La7Fe2Zn (P4/mbm)

The starting structure is that of La7Ni2Zn (P4/mbm), with Ni replaced by Fe.

VASP relaxed the atoms and the lattice in PBE, with PBE PAW potentials (Fe_pv, Zn, La), a 520 eV cutoff, Gaussian smearing of 0.1 eV and 2×2×7 k-points along the computed cell's own vectors. The spins are collinear and spin–orbit coupling is left out, so no moment has an orbital part. An atom's moment is the part within a sphere round it, so the atoms' moments needn't add up to the cell's. In a test, a search of spin orders like the one below ended with antiparallel spins for three in four known antiferromagnets, and with parallel ones for seven in eight ferromagnets.

Computing times, on virtual CPUs of a shared Intel Xeon server
Method | k-points | Work | Runs | Total CPU time
PBE (VASP) | 2×2×7 | 1 cell of 20 atoms, relaxed | 8 | 33 h
A total includes any relaxation, mostly from another method's geometry, and further runs for band edges, spin states, other properties or references, whose cells and meshes can differ.

A machine-learned potential finds that the relaxed structure, once disturbed, distorts and gains about 12 meV per atom or more. The PBE formation energy is against the pure elements, each relaxed by the same method, and has no fitted corrections. In a test on known compounds, such values lay typically 0.05 eV per atom from measured enthalpies, and over 0.18 in one case of ten. It doesn't show whether the crystal is stable against other compounds.

The crystal is tetragonal (P4/mbm). Its 20-atom cell in POSCAR format:
La7Fe2Zn
1.0
12.1979 0 0
0 12.1979 0
0 0 3.8417
Fe Zn La
4 2 14
Direct
0.1322 0.6322 0
0.8678 0.3678 0
0.3678 0.1322 0
0.6322 0.8678 0
0.5 0.5 0
0 0 0
0 0.5 0.5
0.5 0 0.5
0.3224 0.8224 0
0.6776 0.1776 0
0.1776 0.3224 0
0.8224 0.6776 0
0.5667 0.7133 0.5
0.4333 0.2867 0.5
0.9333 0.2133 0.5
0.0667 0.7867 0.5
0.7133 0.4333 0.5
0.2867 0.5667 0.5
0.2133 0.0667 0.5
0.7867 0.9333 0.5

Spin moments in μB, in the same order of atoms:
PBE: 0.29 0.29 0.29 0.29 0.00 0.00 −0.03 −0.03 −0.01 −0.01 −0.01 −0.01 −0.02 −0.02 −0.02 −0.02 −0.02 −0.02 −0.02 −0.02

Net spin moment of the 20-atom cell: PBE gives 0.79 μB
Formation energy: PBE gives 0.003 eV/atom
Volume: PBE gives 28.58 Å³ per atom

In PBE the state given has parallel spins, and no gap or one of under 0.1 eV. Its spins started with sizes of 3 μB on Fe. The crystal was first relaxed from a start with parallel spins, and two other patterns of signs were then tried at that geometry. The first state is the one given. The nearest other had no atom with a moment of 0.1 μB or more, with a net moment of 0.00 μB for this cell, and lay within 1 meV per atom of Fe of it, above or below. So small a difference leaves the true order open. The relaxation kept the symmetry of the atoms and their starting spins. Any distortions of under 0.02 Å were then averaged out.